Crystal record: CsLi2TeCl (I4mm)

The starting structure is a calculated one from the Alexandria database (agm005015527).

Method
The geometry is from PBEsol (Quantum ESPRESSO, 40 Ry cutoff) under symmetry constraints. Single-point runs followed with the hybrid HSE06 (VASP). Values from the machine-learned potential PET-OMAD-S and r2SCAN (VASP) follow a separate relaxation.

Computing times, on virtual CPUs of a shared Intel Xeon server
Method | k-points | One run
PBEsol (Quantum ESPRESSO) | 6×6×6 | 1.7 min on 1 CPU
r2SCAN (VASP) | 6×6×6 | not given
r2SCAN-L (VASP) | 6×6×6 | not given
r2SCAN0 (VASP) | 4×4×4 | not given
HSE06 (VASP) | 4×4×4 | not given
HSE06+BSE (VASP) | 6×6×6 | not given
PET-OMAD-S | n/a | under 1 s on 1 CPU
One run is the wall time to compute the 5-atom cell from scratch, at fixed geometry with those k-points, plus any analysis of its bands, orbitals and charges, which differs between methods. The time of a method with +BSE in its name includes its semilocal bands and screening, but not the run whose gap it borrows.

Spin-orbit coupling is left out of the properties listed below, though the crystal holds Te.

Structure
Tetragonal, I4mm (No. 107), with a = 4.494 Å, c = 13.985 Å
Li 4b (0, 1/2, 0.2542)
Cl 2a (0, 0, 0.6652)
Te 2a (0, 0, 0.3574)
Cs 2a (0, 0, 0.0040)

Cs has 4 Te at 3.78 Å.

Stability
At 0 K, PBEsol finds no imaginary vibration at the zone centre.

Properties
Band gap (eV): PBEsol gives 2.50, HSE06 gives 3.47, r2SCAN gives 3.10
Formation energy (eV/atom): PBEsol gives −1.381, PET-OMAD-S gives −1.378, r2SCAN gives −1.582
Volume per atom (Å³): PBEsol gives 28.25, PET-OMAD-S gives 28.46, r2SCAN gives 29.40
Mean static permittivity: PBEsol gives 10.1
Bulk modulus (GPa): PBEsol gives 14, PET-OMAD-S gives 13
Harmonic-mean electron mass (m_e): PBEsol gives 0.398, r2SCAN gives 0.447
Harmonic-mean hole mass (m_e): PBEsol gives 1.02
Long-wavelength refractive index: PBEsol gives 1.96
Shear modulus (GPa): PBEsol gives 7, PET-OMAD-S gives 5

In PBEsol the gap is indirect; the valence edge is mainly Te p. r2SCAN0 typically makes a semiconductor's gap 0.7 eV too wide. The hybrid r2SCAN0 in the program VASP disagrees on the band gap, giving 4.43 eV. Local-orbital LDA in the program SIESTA disagrees on the volume per atom, giving 26.01 Å³. Excitons were added by the Bethe-Salpeter equation (HSE06+BSE, in VASP), on r2SCAN bands moved rigidly to the gap of HSE06. In tests, such excitons' binding energies lay 10 to 90% above those of published calculations. The ions are held still. In a polar crystal their screening weakens the real binding, at times severalfold if it is well under 1 eV. The equation's k-mesh and limited bands can put its refractive index 5% off, or 10% near the absorption edge. HSE06's gap is often 1 to 3 eV too narrow in a wide-gap crystal, and about 1 eV in a thin film, which puts the excitons too low by as much, and an index up to 15% too high. In HSE06+BSE, the lowest direct exciton's binding energy is 0.70 eV and the mean refractive index at 589 nm is 2.18. The binding energy counts from the smallest direct gap, and that exciton is dark or weak.